Relaxed structures: MnGa2S4

In MnGa2S4, one Ga atom in 10 (site 1 of 2) was replaced by Sn or Pb. All runs used one cell of 35 atoms, in which the atoms and the lattice relaxed.

MnGa2S4 (I-4), spin-polarized, relaxed in r2SCAN (VASP):
{"group": "I-4", "cell": {"a": 5.457, "c": 10.273}, "sites": [["Ga", "2b", 0, 0, 0.5], ["Ga", "2d", 0, 0.5, 0.75], ["Mn", "2c", 0, 0.5, 0.25], ["S", "8g", 0.2396, 0.2603, 0.6189]]}

MnGa2S4 (I-4), spin-polarized, relaxed in PBEsol (VASP):
{"group": "I-4", "cell": {"a": 5.354, "c": 10.249}, "sites": [["Ga", "2b", 0, 0, 0.5], ["Ga", "2d", 0, 0.5, 0.75], ["Mn", "2c", 0, 0.5, 0.25], ["S", "8g", 0.2373, 0.7494, 0.882]]}

Sn substituting for Ga (site 1 of 2) in MnGa2S4 (I-4), 1 in 10, spin-polarized, relaxed in r2SCAN (VASP):
{"group": "I-4", "cell": {"a": 12.325, "c": 10.309}, "sites": [["Ga", "2d", 0, 0.5, 0.75], ["Ga", "8g", 0.0972, 0.7911, 0.2456], ["Ga", "8g", 0.1019, 0.3001, 0.9956], ["Mn", "2a", 0, 0, 0], ["Mn", "8g", 0.0989, 0.3031, 0.506], ["S", "8g", 0.0417, 0.648, 0.1221], ["S", "8g", 0.0552, 0.1612, 0.3574], ["S", "8g", 0.0573, 0.6482, 0.6359], ["S", "8g", 0.0591, 0.1528, 0.8688], ["S", "8g", 0.2425, 0.7443, 0.3713], ["Sn", "2b", 0, 0, 0.5]]}

Sn substituting for Ga (site 1 of 2) in MnGa2S4 (I-4), 1 in 10, spin-polarized, relaxed in PBEsol (VASP):
{"group": "I-4", "cell": {"a": 12.079, "c": 10.252}, "sites": [["Ga", "2d", 0, 0.5, 0.75], ["Ga", "8g", 0.0986, 0.7923, 0.2459], ["Ga", "8g", 0.1016, 0.3001, 0.9964], ["Mn", "2a", 0, 0, 0], ["Mn", "8g", 0.0987, 0.3029, 0.5039], ["S", "8g", 0.0427, 0.6442, 0.1252], ["S", "8g", 0.0535, 0.1523, 0.8677], ["S", "8g", 0.0559, 0.6525, 0.6356], ["S", "8g", 0.0589, 0.161, 0.3579], ["S", "8g", 0.2457, 0.2517, 0.1297], ["Sn", "2b", 0, 0, 0.5]]}

Pb substituting for Ga (site 1 of 2) in MnGa2S4 (I-4), 1 in 10, spin-polarized, relaxed in r2SCAN (VASP):
{"group": "I-4", "cell": {"a": 12.351, "c": 10.338}, "sites": [["Ga", "2d", 0, 0.5, 0.75], ["Ga", "8g", 0.0955, 0.7893, 0.2436], ["Ga", "8g", 0.1028, 0.3004, 0.9947], ["Mn", "2a", 0, 0, 0], ["Mn", "8g", 0.0976, 0.3022, 0.5059], ["Pb", "2b", 0, 0, 0.5], ["S", "8g", 0.0413, 0.6469, 0.119], ["S", "8g", 0.0572, 0.6486, 0.637], ["S", "8g", 0.0588, 0.1659, 0.3504], ["S", "8g", 0.0611, 0.1523, 0.8696], ["S", "8g", 0.2398, 0.7457, 0.3727]]}

Pb substituting for Ga (site 1 of 2) in MnGa2S4 (I-4), 1 in 10, spin-polarized, relaxed in PBEsol (VASP):
{"group": "I-4", "cell": {"a": 12.115, "c": 10.284}, "sites": [["Ga", "2d", 0, 0.5, 0.75], ["Ga", "8g", 0.0957, 0.7893, 0.2444], ["Ga", "8g", 0.1029, 0.3002, 0.9944], ["Mn", "2a", 0, 0, 0], ["Mn", "8g", 0.0976, 0.3025, 0.5048], ["Pb", "2b", 0, 0, 0.5], ["S", "8g", 0.0418, 0.6427, 0.1205], ["S", "8g", 0.0559, 0.6529, 0.6374], ["S", "8g", 0.0566, 0.1511, 0.868], ["S", "8g", 0.0634, 0.1679, 0.3506], ["S", "8g", 0.2448, 0.7469, 0.3718]]}
